Relaxed structures: Sb2S3

In Sb2S3, every S atom was replaced by O or Te. Each began in the structure of Sb2S3, and the atoms and the lattice relaxed within its symmetry.

Sb2S3 (P21/m), relaxed in LDA (Quantum ESPRESSO):
{"group": "P2_1/m", "cell": {"a": 7.741, "b": 3.785, "c": 8.06, "beta": 94.08}, "sites": [["S", "2e", 0.1384, 0.75, 0.6369], ["S", "2e", 0.1879, 0.25, 0.0158], ["S", "2e", 0.3617, 0.25, 0.3693], ["Sb", "2e", 0.0622, 0.75, 0.2058], ["Sb", "2e", 0.3861, 0.25, 0.676]]}

Sb2S3 (P21/m), relaxed in HSE06+D3 (VASP):
{"group": "P2_1/m", "cell": {"a": 7.996, "b": 3.815, "c": 8.254, "beta": 92.43}, "sites": [["S", "2e", 0.1488, 0.75, 0.648], ["S", "2e", 0.1802, 0.25, 0.0203], ["S", "2e", 0.3679, 0.25, 0.3753], ["Sb", "2e", 0.0418, 0.75, 0.1994], ["Sb", "2e", 0.3928, 0.25, 0.671]]}

Sb2O3 (C2/m), unstable to distortion according to a learned potential, relaxed in r2SCAN+D3(BJ) (VASP) (doubtful: two programs disagree under rev-vdW-DF2):
{"group": "C2/m", "cell": {"a": 9.635, "b": 3.26, "c": 6.601, "beta": 132.78}, "sites": [["O", "2b", 0, 0.5, 0], ["O", "4i", 0.1268, 0, 0.8082], ["Sb", "4i", 0.2294, 0, 0.1989]]}

Sb2O3 (C2/m), unstable to distortion according to a learned potential, relaxed in rev-vdW-DF2 (VASP) (doubtful: two programs disagree under rev-vdW-DF2):
{"group": "C2/m", "cell": {"a": 9.617, "b": 3.301, "c": 6.674, "beta": 132.92}, "sites": [["O", "2c", 0, 0, 0.5], ["O", "4i", 0.1219, 0.5, 0.9416], ["Sb", "4i", 0.2317, 0.5, 0.7628]]}

Sb2O3 (C2/m), unstable to distortion according to a learned potential, relaxed in HSE06+D3 (VASP):
{"group": "C2/m", "cell": {"a": 9.701, "b": 3.255, "c": 6.645, "beta": 131.12}, "sites": [["O", "2b", 0, 0.5, 0], ["O", "4i", 0.1338, 0, 0.8143], ["Sb", "4i", 0.2224, 0, 0.1894]]}

Sb2Te3 (P21/m), relaxed in r2SCAN+D3(BJ) (VASP) (doubtful: two programs disagree under rev-vdW-DF2):
{"group": "P2_1/m", "cell": {"a": 8.788, "b": 4.287, "c": 9.249, "beta": 94.37}, "sites": [["Sb", "2e", 0.0537, 0.25, 0.8112], ["Sb", "2e", 0.3624, 0.75, 0.3558], ["Te", "2e", 0.1123, 0.25, 0.3836], ["Te", "2e", 0.2004, 0.75, 0.0157], ["Te", "2e", 0.3915, 0.75, 0.6685]]}

Sb2Te3 (P21/m), relaxed in rev-vdW-DF2 (VASP) (doubtful: two programs disagree under rev-vdW-DF2):
{"group": "P2_1/m", "cell": {"a": 8.622, "b": 4.31, "c": 9.278, "beta": 94.14}, "sites": [["Sb", "2e", 0.0633, 0.25, 0.812], ["Sb", "2e", 0.3614, 0.75, 0.3554], ["Te", "2e", 0.1057, 0.25, 0.3861], ["Te", "2e", 0.2069, 0.75, 0.0196], ["Te", "2e", 0.3863, 0.75, 0.673]]}

Sb2Te3 (P21/m), relaxed in LDA (Quantum ESPRESSO):
{"group": "P2_1/m", "cell": {"a": 8.508, "b": 4.234, "c": 8.986, "beta": 93.53}, "sites": [["Sb", "2e", 0.0669, 0.25, 0.8067], ["Sb", "2e", 0.3624, 0.75, 0.3523], ["Te", "2e", 0.1089, 0.25, 0.3898], ["Te", "2e", 0.2034, 0.75, 0.0171], ["Te", "2e", 0.3846, 0.75, 0.6756]]}

Sb2Te3 (P21/m), relaxed in r2SCAN+D4 (VASP):
{"group": "P2_1/m", "cell": {"a": 8.871, "b": 4.293, "c": 9.252, "beta": 94.47}, "sites": [["Sb", "2e", 0.0515, 0.25, 0.8107], ["Sb", "2e", 0.3623, 0.75, 0.3562], ["Te", "2e", 0.1139, 0.25, 0.3839], ["Te", "2e", 0.198, 0.75, 0.0148], ["Te", "2e", 0.3934, 0.75, 0.6682]]}
